Relaxed structures: GaAl4As5

One point defect at a time was put into GaAl4As5: Ga-on-Al antisite; As vacancy (next to 3 Al and 1 Ga). The perfect cell has 30 atoms. Its lattice was held, and the atoms relaxed.

GaAl4As5 (I-4), relaxed in PBEsol (VASP):
{"group": "I-4", "cell": {"a": 8.978, "c": 5.678}, "sites": [["Al", "8g", 0.1, 0.2002, 0.2503], ["As", "2b", 0, 0, 0.5], ["As", "8g", 0.0999, 0.6999, 0.9995], ["Ga", "2d", 0, 0.5, 0.75]]}

A neutral Ga-on-Al antisite in GaAl4As5 (I-4), 30-atom cell, relaxed in PBEsol (VASP):
30
Lattice="-8.9778 0 0 0 -8.9778 0 4.4889 -4.4889 8.517" pbc="T T T"
As -0.897 -6.284 0.003
As -4.49 -4.491 0.001
As -8.081 -2.692 0.002
Al -1.8 -8.081 1.418
Ga -5.387 -6.287 1.419
Ga 0.003 -4.489 1.419
Al -3.592 -2.694 1.419
Al -7.18 -0.896 1.423
As -0.002 -8.977 2.839
As -3.594 -7.182 2.841
As -7.181 -5.386 2.835
As -1.794 -3.593 2.837
As -5.385 -1.795 2.842
Al -0.898 -10.776 4.258
Ga -4.491 -8.976 4.258
Al 0.898 -7.181 4.256
Al -2.692 -5.386 4.26
Al -6.283 -3.592 4.259
As 0.897 -11.673 5.68
As -2.694 -9.873 5.674
As 2.692 -8.082 5.676
As -0.897 -6.284 5.681
As -4.487 -4.488 5.68
Al -3.59 -11.666 7.096
Al 1.796 -9.878 7.1
Al -1.798 -8.081 7.1
Al 3.591 -6.287 7.095
Ga -0.001 -4.488 7.098
As -1.794 -12.568 8.515
As 1.794 -5.388 8.513

A neutral As vacancy (next to 3 Al and 1 Ga) in GaAl4As5 (I-4), 30-atom cell, relaxed in PBEsol (VASP):
29
Lattice="-8.9778 0 0 0 -8.9778 0 4.4889 -4.4889 8.517" pbc="T T T"
As -6.226 -8.126 0.035
As -0.895 -6.283 0.01
As -4.544 -4.459 0.011
As -8.059 -2.665 0.021
As -2.734 -0.909 0.049
Al -1.724 -8.111 1.444
Al -5.36 -6.292 1.435
Ga -0.089 -4.429 1.414
Al -3.989 -2.526 1.491
Al -6.796 -1.096 1.497
As 0.205 -9.033 2.787
As -7.181 -5.284 2.829
As -1.991 -3.516 2.79
As -3.597 -7.301 2.874
Al -0.903 -10.756 4.2
Ga -4.62 -9.263 4.163
Al -2.714 -5.41 4.235
Al 0.932 -7.161 4.263
Al -6.236 -3.481 4.254
As 0.911 -11.594 5.647
As -2.702 -9.912 5.647
As 2.735 -8.079 5.668
As -0.893 -6.269 5.662
As -4.485 -4.461 5.678
Al -3.55 -11.682 7.138
Al 1.792 -9.812 7.128
Al -1.838 -8.091 7.06
Al 3.577 -6.274 7.127
Ga 0.051 -4.46 7.068
